Relaxed structures: LiZrRhSn

In LiZrRhSn, a fraction x of the Li atoms was replaced by Na. Every composition used one cell of 12 atoms with 3 of these sites, and the atoms and the lattice relaxed.

LiZrRhSn (F-43m), relaxed in HSE06 (our DFT code):
{"group": "F-43m", "cell": {"a": 6.414}, "sites": [["Li", "4b", 0, 0, 0.5], ["Rh", "4a", 0, 0, 0], ["Sn", "4c", 0.25, 0.25, 0.25], ["Zr", "4d", 0.25, 0.25, 0.75]]}

LiZrRhSn (F-43m), relaxed in SG4 (VASP):
{"group": "F-43m", "cell": {"a": 6.398}, "sites": [["Li", "4b", 0, 0, 0.5], ["Rh", "4a", 0, 0, 0], ["Sn", "4c", 0.25, 0.25, 0.25], ["Zr", "4d", 0.25, 0.25, 0.75]]}

LiZrRhSn (F-43m), relaxed in HISS (our DFT code):
{"group": "F-43m", "cell": {"a": 6.397}, "sites": [["Li", "4c", 0.25, 0.25, 0.25], ["Rh", "4d", 0.25, 0.25, 0.75], ["Sn", "4b", 0, 0, 0.5], ["Zr", "4a", 0, 0, 0]]}

LiZrRhSn (F-43m), relaxed in WC (SIESTA):
{"group": "F-43m", "cell": {"a": 6.43}, "sites": [["Li", "4a", 0, 0, 0], ["Rh", "4b", 0, 0, 0.5], ["Sn", "4c", 0.25, 0.25, 0.25], ["Zr", "4d", 0.25, 0.25, 0.75]]}

NaLi2Zr3Rh3Sn3 (Imm2), relaxed in PBEsol (our DFT code):
{"group": "Imm2", "cell": {"a": 4.561, "b": 13.685, "c": 6.464}, "sites": [["Li", "4d", 0, 0.333, 0.9996], ["Na", "2a", 0, 0, 0.0004], ["Rh", "2a", 0, 0, 0.4985], ["Rh", "4d", 0, 0.3331, 0.501], ["Sn", "2b", 0, 0.5, 0.2415], ["Sn", "4d", 0, 0.1696, 0.2539], ["Zr", "2b", 0, 0.5, 0.7551], ["Zr", "4d", 0, 0.1685, 0.7476]]}

NaLi2Zr3Rh3Sn3 (Imm2), relaxed in r2SCAN (our DFT code):
{"group": "Imm2", "cell": {"a": 4.593, "b": 13.781, "c": 6.509}, "sites": [["Li", "4d", 0, 0.333, 0.9996], ["Na", "2a", 0, 0, 0.0004], ["Rh", "2a", 0, 0, 0.4984], ["Rh", "4d", 0, 0.333, 0.5011], ["Sn", "2b", 0, 0.5, 0.2414], ["Sn", "4d", 0, 0.1696, 0.254], ["Zr", "2b", 0, 0.5, 0.7549], ["Zr", "4d", 0, 0.1685, 0.7477]]}

NaLi2Zr3Rh3Sn3 (Imm2), relaxed in SG4 (VASP):
{"group": "Imm2", "cell": {"a": 4.563, "b": 13.69, "c": 6.467}, "sites": [["Li", "4d", 0, 0.333, 0.0003], ["Na", "2a", 0, 0, 0.9996], ["Rh", "2a", 0, 0, 0.5014], ["Rh", "4d", 0, 0.3331, 0.499], ["Sn", "2b", 0, 0.5, 0.7584], ["Sn", "4d", 0, 0.1696, 0.7461], ["Zr", "2b", 0, 0.5, 0.2449], ["Zr", "4d", 0, 0.1686, 0.2524]]}

NaLi2Zr3Rh3Sn3 (Imm2), relaxed in HISS (our DFT code):
{"group": "Imm2", "cell": {"a": 4.562, "b": 13.685, "c": 6.464}, "sites": [["Li", "4d", 0, 0.3331, 0.9997], ["Na", "2a", 0, 0, 0.0002], ["Rh", "2a", 0, 0, 0.4984], ["Rh", "4d", 0, 0.3329, 0.5011], ["Sn", "2b", 0, 0.5, 0.2419], ["Sn", "4d", 0, 0.1695, 0.2537], ["Zr", "2b", 0, 0.5, 0.7551], ["Zr", "4d", 0, 0.1686, 0.7476]]}

NaLi2Zr3Rh3Sn3 (Imm2), relaxed in WC (SIESTA):
{"group": "Imm2", "cell": {"a": 4.583, "b": 13.75, "c": 6.495}, "sites": [["Li", "4d", 0, 0.3331, 0.0002], ["Na", "2a", 0, 0, 0.9998], ["Rh", "2a", 0, 0, 0.5014], ["Rh", "4d", 0, 0.3331, 0.499], ["Sn", "2b", 0, 0.5, 0.7577], ["Sn", "4d", 0, 0.1693, 0.7465], ["Zr", "2b", 0, 0.5, 0.2448], ["Zr", "4d", 0, 0.1686, 0.2524]]}

Na2LiZr3Rh3Sn3 (Imm2), relaxed in PBEsol (our DFT code):
{"group": "Imm2", "cell": {"a": 4.601, "b": 13.808, "c": 6.522}, "sites": [["Li", "2b", 0, 0.5, 0.001], ["Na", "4d", 0, 0.1668, 0.9997], ["Rh", "2b", 0, 0.5, 0.4978], ["Rh", "4d", 0, 0.1662, 0.5008], ["Sn", "2a", 0, 0, 0.7417], ["Sn", "4d", 0, 0.337, 0.7547], ["Zr", "2a", 0, 0, 0.2552], ["Zr", "4d", 0, 0.3357, 0.247]]}

Na2LiZr3Rh3Sn3 (Imm2), relaxed in r2SCAN (our DFT code):
{"group": "Imm2", "cell": {"a": 4.633, "b": 13.903, "c": 6.566}, "sites": [["Li", "2b", 0, 0.5, 0.0009], ["Na", "4d", 0, 0.1668, 0.9997], ["Rh", "2b", 0, 0.5, 0.4977], ["Rh", "4d", 0, 0.1661, 0.5008], ["Sn", "2a", 0, 0, 0.7418], ["Sn", "4d", 0, 0.337, 0.7547], ["Zr", "2a", 0, 0, 0.2551], ["Zr", "4d", 0, 0.3357, 0.2471]]}

Na2LiZr3Rh3Sn3 (Imm2), relaxed in SG4 (VASP):
{"group": "Imm2", "cell": {"a": 4.604, "b": 13.815, "c": 6.525}, "sites": [["Li", "2b", 0, 0.5, 0.0009], ["Na", "4d", 0, 0.1668, 0.9997], ["Rh", "2b", 0, 0.5, 0.4979], ["Rh", "4d", 0, 0.1661, 0.5007], ["Sn", "2a", 0, 0, 0.7418], ["Sn", "4d", 0, 0.3369, 0.7546], ["Zr", "2a", 0, 0, 0.2553], ["Zr", "4d", 0, 0.3357, 0.247]]}

Na2LiZr3Rh3Sn3 (Imm2), relaxed in HISS (our DFT code):
{"group": "Imm2", "cell": {"a": 4.602, "b": 13.807, "c": 6.521}, "sites": [["Li", "2b", 0, 0.5, 0.0006], ["Na", "4d", 0, 0.1669, 0.9999], ["Rh", "2b", 0, 0.5, 0.4977], ["Rh", "4d", 0, 0.1659, 0.5008], ["Sn", "2a", 0, 0, 0.7423], ["Sn", "4d", 0, 0.3368, 0.7544], ["Zr", "2a", 0, 0, 0.2552], ["Zr", "4d", 0, 0.3358, 0.247]]}

NaZrRhSn (F-43m), relaxed in HSE06 (our DFT code):
{"group": "F-43m", "cell": {"a": 6.588}, "sites": [["Na", "4b", 0, 0, 0.5], ["Rh", "4a", 0, 0, 0], ["Sn", "4c", 0.25, 0.25, 0.25], ["Zr", "4d", 0.25, 0.25, 0.75]]}

NaZrRhSn (F-43m), relaxed in PBEsol (our DFT code):
{"group": "F-43m", "cell": {"a": 6.568}, "sites": [["Na", "4a", 0, 0, 0], ["Rh", "4b", 0, 0, 0.5], ["Sn", "4c", 0.25, 0.25, 0.25], ["Zr", "4d", 0.25, 0.25, 0.75]]}

NaZrRhSn (F-43m), relaxed in r2SCAN (our DFT code):
{"group": "F-43m", "cell": {"a": 6.612}, "sites": [["Na", "4c", 0.25, 0.25, 0.25], ["Rh", "4d", 0.25, 0.25, 0.75], ["Sn", "4b", 0, 0, 0.5], ["Zr", "4a", 0, 0, 0]]}

NaZrRhSn (F-43m), relaxed in SG4 (VASP):
{"group": "F-43m", "cell": {"a": 6.573}, "sites": [["Na", "4c", 0.25, 0.25, 0.25], ["Rh", "4d", 0.25, 0.25, 0.75], ["Sn", "4b", 0, 0, 0.5], ["Zr", "4a", 0, 0, 0]]}

NaZrRhSn (F-43m), relaxed in HISS (our DFT code):
{"group": "F-43m", "cell": {"a": 6.567}, "sites": [["Na", "4c", 0.25, 0.25, 0.25], ["Rh", "4d", 0.25, 0.25, 0.75], ["Sn", "4b", 0, 0, 0.5], ["Zr", "4a", 0, 0, 0]]}

NaZrRhSn (F-43m), relaxed in WC (SIESTA):
{"group": "F-43m", "cell": {"a": 6.596}, "sites": [["Na", "4b", 0, 0, 0.5], ["Rh", "4a", 0, 0, 0], ["Sn", "4c", 0.25, 0.25, 0.25], ["Zr", "4d", 0.25, 0.25, 0.75]]}
